Relaxed structures: HfTi2GeO8

In HfTi2GeO8, every Ti atom was replaced by Zr or Sn. Each began in the structure of HfTi2GeO8, and the atoms and the lattice relaxed within its symmetry.

HfTi2GeO8 (C2/m), relaxed in r2SCAN (VASP):
{"group": "C2/m", "cell": {"a": 9.149, "b": 6.04, "c": 4.619, "beta": 90.45}, "sites": [["Ge", "2d", 0, 0.5, 0.5], ["Hf", "2c", 0, 0, 0.5], ["O", "4i", 0.1497, 0, 0.1719], ["O", "4i", 0.1536, 0.5, 0.208], ["O", "8j", 0.0993, 0.2692, 0.695], ["Ti", "4e", 0.25, 0.25, 0]]}

HfTi2GeO8 (C2/m), relaxed in PBEsol (VASP):
{"group": "C2/m", "cell": {"a": 9.146, "b": 6.023, "c": 4.617, "beta": 90.44}, "sites": [["Ge", "2d", 0, 0.5, 0.5], ["Hf", "2c", 0, 0, 0.5], ["O", "4i", 0.1499, 0, 0.1721], ["O", "4i", 0.1539, 0.5, 0.2066], ["O", "8j", 0.0998, 0.2687, 0.6955], ["Ti", "4e", 0.25, 0.25, 0]]}

HfTi2GeO8 (C2/m), relaxed in OFR2 (VASP):
{"group": "C2/m", "cell": {"a": 9.144, "b": 6.026, "c": 4.617, "beta": 90.42}, "sites": [["Ge", "2d", 0, 0.5, 0.5], ["Hf", "2c", 0, 0, 0.5], ["O", "4i", 0.1498, 0, 0.172], ["O", "4i", 0.1537, 0.5, 0.2068], ["O", "8j", 0.0999, 0.2686, 0.6954], ["Ti", "4e", 0.25, 0.25, 0]]}

HfZr2GeO8 (C2/m), relaxed in r2SCAN (VASP):
{"group": "C2/m", "cell": {"a": 9.434, "b": 6.328, "c": 4.766, "beta": 90.38}, "sites": [["Ge", "2d", 0, 0.5, 0.5], ["Hf", "2c", 0, 0, 0.5], ["O", "4i", 0.1445, 0, 0.819], ["O", "4i", 0.1484, 0.5, 0.783], ["O", "8j", 0.0946, 0.2683, 0.3155], ["Zr", "4e", 0.25, 0.25, 0]]}

HfZr2GeO8 (C2/m), relaxed in PBEsol (VASP):
{"group": "C2/m", "cell": {"a": 9.424, "b": 6.314, "c": 4.76, "beta": 90.33}, "sites": [["Ge", "2d", 0, 0.5, 0.5], ["Hf", "2c", 0, 0, 0.5], ["O", "4i", 0.1448, 0, 0.8193], ["O", "4i", 0.1488, 0.5, 0.7845], ["O", "8j", 0.0949, 0.2677, 0.3152], ["Zr", "4e", 0.25, 0.25, 0]]}

HfZr2GeO8 (C2/m), relaxed in OFR2 (VASP):
{"group": "C2/m", "cell": {"a": 9.424, "b": 6.317, "c": 4.759, "beta": 90.34}, "sites": [["Ge", "2d", 0, 0.5, 0.5], ["Hf", "2c", 0, 0, 0.5], ["O", "4i", 0.1446, 0, 0.8191], ["O", "4i", 0.1486, 0.5, 0.7842], ["O", "8j", 0.095, 0.2676, 0.3153], ["Zr", "4e", 0.25, 0.25, 0]]}

HfSn2GeO8 (C2/m), relaxed in PBEsol (VASP):
{"group": "C2/m", "cell": {"a": 9.319, "b": 6.296, "c": 4.713, "beta": 90.19}, "sites": [["Ge", "2d", 0, 0.5, 0.5], ["Hf", "2c", 0, 0, 0.5], ["O", "4i", 0.145, 0, 0.1759], ["O", "4i", 0.1517, 0.5, 0.2196], ["O", "8j", 0.0942, 0.2667, 0.6862], ["Sn", "4e", 0.25, 0.25, 0]]}

HfSn2GeO8 (C2/m), relaxed in OFR2 (VASP):
{"group": "C2/m", "cell": {"a": 9.313, "b": 6.293, "c": 4.709, "beta": 90.16}, "sites": [["Ge", "2d", 0, 0.5, 0.5], ["Hf", "2c", 0, 0, 0.5], ["O", "4i", 0.145, 0, 0.1758], ["O", "4i", 0.1515, 0.5, 0.2192], ["O", "8j", 0.0945, 0.2666, 0.6863], ["Sn", "4e", 0.25, 0.25, 0]]}

HfSn2GeO8 (C2/m), held on the lattice of HfTi2GeO8, relaxed in r2SCAN (VASP):
{"group": "C2/m", "cell": {"a": 9.15, "b": 6.04, "c": 4.619, "beta": 90.45}, "sites": [["Ge", "2d", 0, 0.5, 0.5], ["Hf", "2c", 0, 0, 0.5], ["O", "4i", 0.138, 0, 0.1659], ["O", "4i", 0.145, 0.5, 0.2111], ["O", "8j", 0.1008, 0.2691, 0.679], ["Sn", "4e", 0.25, 0.25, 0]]}

HfSn2GeO8 (C2/m), held on the lattice of HfTi2GeO8, relaxed in PBEsol (VASP):
{"group": "C2/m", "cell": {"a": 9.146, "b": 6.023, "c": 4.617, "beta": 90.44}, "sites": [["Ge", "2d", 0, 0.5, 0.5], ["Hf", "2c", 0, 0, 0.5], ["O", "4i", 0.1339, 0, 0.1582], ["O", "4i", 0.1402, 0.5, 0.202], ["O", "8j", 0.1049, 0.2683, 0.6705], ["Sn", "4e", 0.25, 0.25, 0]]}

HfSn2GeO8 (C2/m), held on the lattice of HfTi2GeO8, relaxed in OFR2 (VASP):
{"group": "C2/m", "cell": {"a": 9.145, "b": 6.026, "c": 4.617, "beta": 90.42}, "sites": [["Ge", "2d", 0, 0.5, 0.5], ["Hf", "2c", 0, 0, 0.5], ["O", "4i", 0.1339, 0, 0.1581], ["O", "4i", 0.14, 0.5, 0.2014], ["O", "8j", 0.1051, 0.2682, 0.6704], ["Sn", "4e", 0.25, 0.25, 0]]}
